Relaxed structures from a DFT study of Au on Mg's site in MgO (Fm-3m)

They can include metastable forms, forms that only their symmetry keeps from distorting, and reference structures, such as a clean host or a free molecule. Many lattices were held, and may come from another functional.

A supercell with the defect (1 Au, 31 Mg and 32 O atoms, charge -1), relaxed in r2SCAN:
64
Lattice="0 8.3859 0 -8.3859 0 0 0 0 8.3859" pbc="T T T"
Mg -6.293 2.091 0
O -4.192 2.127 0
Mg -2.091 2.091 0
O -8.385 2.306 0
Mg -8.385 4.192 0
O -6.257 4.192 0
Mg -4.192 4.192 0
O -2.127 4.192 0
O -8.385 6.077 0
Mg -6.293 6.293 0
O -4.192 6.257 0
Mg -2.091 6.293 0
O -6.078 8.385 0
Mg -4.192 8.385 0
O -2.307 8.385 0
Au 0 8.384 0
Mg -8.385 2.091 2.092
O -6.291 2.093 2.094
Mg -4.192 2.09 2.091
O -2.093 2.093 2.094
O -8.385 4.192 2.128
Mg -6.294 4.192 2.091
O -4.192 4.192 2.107
Mg -2.09 4.192 2.091
Mg -8.385 6.293 2.092
O -6.291 6.291 2.094
Mg -4.192 6.294 2.091
O -2.093 6.291 2.094
Mg -6.293 8.385 2.092
O -4.192 8.385 2.128
Mg -2.091 8.385 2.092
O -8.385 8.385 2.307
O -8.385 2.127 4.193
Mg -6.294 2.09 4.193
O -4.192 2.106 4.193
Mg -2.09 2.09 4.193
Mg -8.385 4.192 4.193
O -6.278 4.192 4.193
Mg -4.192 4.192 4.193
O -2.106 4.192 4.193
O -8.385 6.257 4.193
Mg -6.294 6.294 4.193
O -4.192 6.278 4.193
Mg -2.09 6.294 4.193
Mg -8.385 8.385 4.193
O -6.257 8.385 4.193
Mg -4.192 8.385 4.193
O -2.127 8.385 4.193
O -8.385 -0.001 6.079
Mg -2.091 -0.001 6.294
Mg -8.385 2.091 6.294
O -6.291 2.093 6.292
Mg -4.192 2.09 6.295
O -2.093 2.093 6.292
Mg -6.294 4.192 6.295
O -4.192 4.192 6.279
Mg -2.09 4.192 6.295
O 0.001 4.192 6.258
Mg -8.385 6.293 6.294
O -6.291 6.291 6.292
Mg -4.192 6.294 6.295
O -2.093 6.291 6.292
Mg -6.293 8.385 6.294
O -4.192 8.385 6.258

A supercell with the defect (1 Au, 107 Mg and 108 O atoms, charge -1), relaxed in r2SCAN:
216
Lattice="0 12.5789 0 -12.5789 0 0 0 0 12.5789" pbc="T T T"
O -10.241 0 0
Mg -8.312 0 0
O -6.289 0 0
Mg -4.266 0 0
O -2.337 0 0
Au 0.001 0 0
Mg -10.49 2.088 0
O -8.359 2.121 0
Mg -6.289 2.117 0
O -4.22 2.12 0
Mg -2.088 2.088 0
O 0 2.337 0
O -10.458 4.22 0
Mg -8.383 4.196 0
O -6.289 4.205 0
Mg -4.195 4.195 0
O -2.121 4.22 0
Mg 0 4.266 0
Mg -10.461 6.289 0
O -8.373 6.289 0
Mg -6.289 6.289 0
O -4.206 6.289 0
Mg -2.117 6.289 0
O 0 6.289 0
Mg 0 8.312 0
O -10.458 8.359 0
Mg -8.383 8.383 0
O -6.289 8.373 0
Mg -4.196 8.383 0
O -2.121 8.359 0
O 0 10.241 0
Mg -10.49 10.49 0
O -8.359 10.458 0
Mg -6.289 10.461 0
O -4.22 10.458 0
Mg -2.088 10.491 0
Mg -10.49 0 2.088
O -8.358 0 2.121
Mg -6.289 0 2.117
O -4.22 0 2.121
Mg -2.088 0 2.088
O -10.482 2.096 2.096
Mg -8.385 2.093 2.093
O -6.289 2.102 2.102
Mg -4.193 2.093 2.093
O -2.096 2.096 2.096
Mg 0 2.088 2.088
Mg -10.486 4.193 2.093
O -8.383 4.195 2.102
Mg -6.289 4.194 2.099
O -4.195 4.195 2.102
Mg -2.093 4.193 2.093
O 0 4.22 2.121
O -10.477 6.289 2.102
Mg -8.384 6.289 2.099
O -6.289 6.289 2.102
Mg -4.194 6.289 2.099
O -2.102 6.289 2.102
Mg 0 6.289 2.117
Mg -10.486 8.385 2.093
O -8.383 8.383 2.102
Mg -6.289 8.384 2.099
O -4.195 8.383 2.102
Mg -2.093 8.385 2.093
O 0 8.358 2.121
O -10.482 10.482 2.096
Mg -8.385 10.486 2.093
O -6.289 10.477 2.102
Mg -4.193 10.486 2.093
O -2.096 10.482 2.096
Mg 0 10.49 2.088
O 0 -0.001 2.338
O -10.458 0 4.22
Mg -8.383 0 4.196
O -6.289 0 4.206
Mg -4.196 0 4.196
O -2.121 0 4.22
Mg -10.485 2.093 4.193
O -8.383 2.102 4.196
Mg -6.289 2.099 4.194
O -4.195 2.102 4.196
Mg -2.093 2.093 4.193
O 0 2.121 4.22
O -10.476 4.195 4.196
Mg -8.386 4.192 4.192
O -6.289 4.196 4.196
Mg -4.192 4.192 4.192
O -2.102 4.195 4.196
Mg 0 4.196 4.196
Mg -10.48 6.289 4.194
O -8.383 6.289 4.196
Mg -6.289 6.289 4.194
O -4.196 6.289 4.196
Mg -2.099 6.289 4.194
O 0 6.289 4.206
O -10.477 8.383 4.196
Mg -8.386 8.387 4.192
O -6.289 8.383 4.196
Mg -4.192 8.386 4.192
O -2.102 8.383 4.196
Mg 0 8.383 4.196
Mg -10.485 10.486 4.193
O -8.383 10.477 4.196
Mg -6.289 10.48 4.194
O -4.195 10.477 4.196
Mg -2.093 10.486 4.193
O 0 10.458 4.22
Mg 0 0 4.266
Mg -10.461 0 6.289
O -8.373 0 6.289
Mg -6.289 0 6.289
O -4.206 0 6.289
Mg -2.117 0 6.289
O 0 0 6.289
O -10.477 2.102 6.289
Mg -8.384 2.099 6.289
O -6.289 2.102 6.29
Mg -4.194 2.099 6.289
O -2.102 2.102 6.289
Mg 0 2.117 6.29
Mg -10.48 4.194 6.289
O -8.383 4.196 6.289
Mg -6.289 4.194 6.289
O -4.196 4.195 6.289
Mg -2.099 4.194 6.289
O 0 4.206 6.289
O -10.477 6.289 6.289
Mg -8.384 6.289 6.289
O -6.289 6.289 6.289
Mg -4.194 6.289 6.289
O -2.102 6.289 6.289
Mg 0 6.289 6.289
Mg -10.48 8.384 6.289
O -8.383 8.383 6.289
Mg -6.289 8.384 6.289
O -4.196 8.383 6.289
Mg -2.099 8.384 6.289
O 0 8.373 6.289
O -10.477 10.477 6.289
Mg -8.384 10.48 6.289
O -6.289 10.477 6.289
Mg -4.194 10.48 6.289
O -2.102 10.477 6.289
Mg 0 10.461 6.289
Mg 0 0 8.313
O -10.458 0 8.359
Mg -8.383 0 8.383
O -6.289 0 8.373
Mg -4.196 0 8.383
O -2.121 0 8.359
Mg -10.485 2.093 8.385
O -8.383 2.102 8.383
Mg -6.289 2.098 8.385
O -4.195 2.102 8.383
Mg -2.093 2.093 8.385
O 0 2.121 8.359
O -10.476 4.195 8.383
Mg -8.386 4.192 8.387
O -6.289 4.195 8.383
Mg -4.192 4.192 8.387
O -2.102 4.195 8.383
Mg 0 4.196 8.383
Mg -10.48 6.289 8.385
O -8.383 6.289 8.383
Mg -6.289 6.289 8.385
O -4.196 6.289 8.383
Mg -2.099 6.289 8.385
O 0 6.289 8.373
O -10.477 8.383 8.383
Mg -8.387 8.386 8.387
O -6.289 8.383 8.383
Mg -4.192 8.386 8.387
O -2.102 8.383 8.383
Mg 0 8.383 8.383
Mg -10.486 10.486 8.385
O -8.383 10.476 8.383
Mg -6.289 10.48 8.385
O -4.195 10.476 8.383
Mg -2.093 10.486 8.385
O 0 10.458 8.359
O 0 0 10.241
Mg -10.49 0 10.491
O -8.358 0 10.458
Mg -6.289 0 10.462
O -4.22 0 10.458
Mg -2.088 0 10.491
O -10.482 2.096 10.482
Mg -8.385 2.093 10.486
O -6.289 2.101 10.477
Mg -4.193 2.093 10.486
O -2.096 2.096 10.482
Mg 0 2.088 10.491
Mg -10.485 4.193 10.486
O -8.383 4.195 10.477
Mg -6.289 4.194 10.48
O -4.195 4.195 10.477
Mg -2.093 4.193 10.486
O 0 4.22 10.458
O -10.477 6.289 10.477
Mg -8.384 6.289 10.48
O -6.289 6.289 10.477
Mg -4.194 6.289 10.48
O -2.102 6.289 10.477
Mg 0 6.289 10.462
Mg -10.486 8.385 10.486
O -8.383 8.383 10.477
Mg -6.289 8.384 10.48
O -4.195 8.383 10.477
Mg -2.093 8.385 10.486
O 0 8.358 10.458
O -10.482 10.482 10.483
Mg -8.385 10.486 10.486
O -6.289 10.477 10.477
Mg -4.193 10.486 10.486
O -2.096 10.482 10.482
Mg 0 10.491 10.491

A supercell with the defect (1 Au, 31 Mg and 32 O atoms, charge -1), relaxed in HSE06 with r2SCAN's correction to the forces for the k-mesh:
64
Lattice="0 8.3936 0 -8.3936 0 0 0 0 8.3936" pbc="T T T"
Au 0 -0.001 0
Mg -6.298 2.094 0
O -4.196 2.13 0
Mg -2.094 2.094 0
O -8.392 2.304 0
Mg -8.393 4.196 0
O -6.262 4.196 0
Mg -4.196 4.196 0
O -2.13 4.196 0
O -8.393 6.087 0
Mg -6.298 6.298 0
O -4.196 6.262 0
Mg -2.094 6.298 0
O -6.087 8.393 0
Mg -4.196 8.393 0
O -2.305 8.393 0
Mg -8.393 2.094 2.095
O -6.296 2.095 2.096
Mg -4.196 2.092 2.093
O -2.095 2.095 2.096
O -8.393 4.196 2.131
Mg -6.3 4.196 2.093
O -4.196 4.196 2.109
Mg -2.092 4.196 2.093
Mg -8.393 6.298 2.095
O -6.297 6.296 2.096
Mg -4.196 6.299 2.093
O -2.095 6.296 2.096
Mg -6.298 8.393 2.095
O -4.196 8.393 2.131
Mg -2.094 8.393 2.095
O -8.392 8.393 2.306
O -8.393 2.13 4.197
Mg -6.299 2.092 4.197
O -4.196 2.108 4.197
Mg -2.092 2.092 4.197
Mg -8.393 4.196 4.197
O -6.283 4.196 4.197
Mg -4.196 4.196 4.197
O -2.108 4.196 4.197
O -8.393 6.262 4.197
Mg -6.3 6.299 4.197
O -4.196 6.283 4.197
Mg -2.092 6.299 4.197
Mg -8.393 8.393 4.197
O -6.262 8.393 4.197
Mg -4.196 8.393 4.197
O -2.13 8.393 4.197
O -8.393 8.393 6.088
Mg -8.393 2.094 6.299
O -6.296 2.095 6.297
Mg -4.196 2.092 6.3
O -2.095 2.095 6.297
O -8.393 4.196 6.263
Mg -6.299 4.196 6.3
O -4.196 4.196 6.284
Mg -2.092 4.196 6.3
Mg -8.393 6.298 6.299
O -6.296 6.296 6.297
Mg -4.196 6.299 6.3
O -2.095 6.296 6.297
Mg -6.298 8.393 6.299
O -4.196 8.393 6.263
Mg -2.094 8.393 6.299

A supercell with the defect (1 Au, 31 Mg and 32 O atoms, charge -1), relaxed in PBEsol with r2SCAN's correction to the forces for the k-mesh:
64
Lattice="0 8.4158 0 -8.4158 0 0 0 0 8.4158" pbc="T T T"
Au -8.415 0 0
O -6.104 -0.001 0
Mg -6.317 2.096 0
O -4.207 2.134 0
Mg -2.096 2.096 0
O -8.414 2.31 0
O -6.28 4.207 0
Mg -4.207 4.207 0
O -2.133 4.207 0
Mg 0.001 4.207 0
O 0 6.104 0.001
Mg -6.318 6.318 0
O -4.207 6.28 0
Mg -2.096 6.317 0
Mg -4.207 8.415 0
O -2.31 8.414 0.001
Mg -8.415 2.096 2.097
O -6.313 2.1 2.102
Mg -4.207 2.097 2.098
O -2.101 2.101 2.101
O -8.415 4.207 2.135
Mg -6.317 4.207 2.098
O -4.207 4.207 2.114
Mg -2.097 4.207 2.098
O -6.313 6.313 2.101
Mg -4.207 6.316 2.098
O -2.101 6.313 2.102
Mg 0.001 6.317 2.097
Mg -6.318 8.415 2.097
O -4.207 8.415 2.135
Mg -2.096 8.415 2.097
O 0.001 8.414 2.311
O -8.415 2.134 4.208
Mg -6.317 2.097 4.208
O -4.207 2.113 4.208
Mg -2.097 2.097 4.208
O -6.301 4.207 4.208
Mg -4.207 4.207 4.208
O -2.113 4.207 4.208
Mg 0.001 4.207 4.208
O -8.415 6.28 4.208
Mg -6.317 6.317 4.208
O -4.207 6.3 4.208
Mg -2.097 6.316 4.208
O -6.28 8.415 4.208
Mg -4.207 8.415 4.208
O -2.133 8.415 4.208
Mg 0.001 8.415 4.208
O -8.414 -0.001 6.105
Mg -8.415 2.096 6.318
O -6.313 2.101 6.314
Mg -4.207 2.097 6.318
O -2.101 2.1 6.314
O -8.415 4.207 6.281
Mg -6.317 4.207 6.318
O -4.207 4.207 6.302
Mg -2.097 4.207 6.318
Mg -8.415 6.318 6.319
O -6.313 6.313 6.314
Mg -4.207 6.317 6.318
O -2.101 6.313 6.314
Mg -6.317 8.415 6.318
O -4.207 8.415 6.281
Mg -2.096 8.415 6.319
